Relaxed structures: AgGaTe2

Films of AgGaTe2 were cut with (010) or (100) faces. Each has the bulk's composition, and bare surfaces. Indices refer to the conventional cell of the ordered crystal (P21/c). The in-plane lattice was held at the bulk's, and all atoms relaxed.

AgGaTe2 (P21/c), relaxed in r2SCAN+rVV10:
{"group": "P2_1/c", "cell": {"a": 8.365, "b": 8.195, "c": 7.517, "beta": 114.27}, "sites": [["Ag", "4e", 0.1181, 0.6085, 0.9298], ["Ga", "4e", 0.336, 0.1301, 0.0049], ["Te", "4e", 0.1595, 0.1601, 0.2259], ["Te", "4e", 0.3205, 0.6495, 0.3277]]}

The (100) surface of AgGaTe2 (P21/c), 7.6 Å film, relaxed in HSE06:
16
Lattice="8.4281 0 0 0 7.5736 0 0 0 18.7333" pbc="T T F"
Te 1.435 1.025 6.754
Te 2.779 4.812 6.754
Ag 7.818 2.539 7.529
Ag 4.824 6.326 7.529
Te 5.383 1.355 7.98
Te 7.259 5.142 7.98
Ga 3.043 2.594 8.117
Ga 1.171 6.381 8.117
Ga 5.385 1.51 10.617
Ga 7.257 5.297 10.617
Te 3.045 2.749 10.753
Te 1.169 6.535 10.753
Ag 0.61 1.565 11.204
Ag 3.604 5.352 11.204
Te 6.993 3.079 11.979
Te 5.649 6.866 11.979

The (100) surface of AgGaTe2 (P21/c), 7.6 Å film, relaxed in PBEsol:
16
Lattice="8.1652 0 0 0 7.4805 0 0 0 18.7333" pbc="T T F"
Te 1.358 0.938 6.695
Te 2.725 4.678 6.695
Ag 7.723 2.411 7.938
Ag 4.525 6.151 7.938
Te 5.266 1.226 8.031
Te 6.982 4.966 8.031
Ga 2.937 2.491 8.092
Ga 1.146 6.232 8.092
Ga 5.228 1.562 10.642
Ga 7.019 5.303 10.642
Te 2.899 2.828 10.702
Te 1.183 6.568 10.702
Ag 0.442 1.643 10.795
Ag 3.641 5.383 10.795
Te 6.807 3.116 12.038
Te 5.441 6.856 12.038

The (100) surface of AgGaTe2 (P21/c), 7.6 Å film, relaxed in r2SCAN:
16
Lattice="8.3027 0 0 0 7.5552 0 0 0 18.7333" pbc="T T F"
Te 1.375 0.961 6.752
Te 2.776 4.739 6.752
Ag 7.843 2.487 7.928
Ag 4.611 6.265 7.928
Te 5.338 1.303 7.989
Te 7.116 5.08 7.989
Ga 2.99 2.521 8.116
Ga 1.162 6.299 8.116
Ga 5.313 1.573 10.617
Ga 7.141 5.35 10.617
Te 2.965 2.792 10.744
Te 1.187 6.569 10.744
Ag 0.46 1.607 10.806
Ag 3.691 5.384 10.806
Te 6.927 3.133 11.982
Te 5.527 6.911 11.982

The (100) surface of AgGaTe2 (P21/c), 7.6 Å film, relaxed in r2SCAN+rVV10:
16
Lattice="8.1951 0 0 0 7.5166 0 0 0 18.7333" pbc="T T F"
Te 1.359 0.933 6.719
Te 2.738 4.691 6.719
Te 5.288 1.277 8.011
Ag 7.785 2.468 7.977
Te 7.005 5.035 8.011
Ag 4.508 6.226 7.977
Ga 2.944 2.497 8.104
Ga 1.153 6.255 8.104
Ga 5.251 1.577 10.629
Ga 7.042 5.335 10.629
Te 2.907 2.797 10.723
Te 1.19 6.555 10.723
Ag 0.41 1.606 10.757
Ag 3.687 5.364 10.757
Te 6.836 3.14 12.015
Te 5.457 6.899 12.015
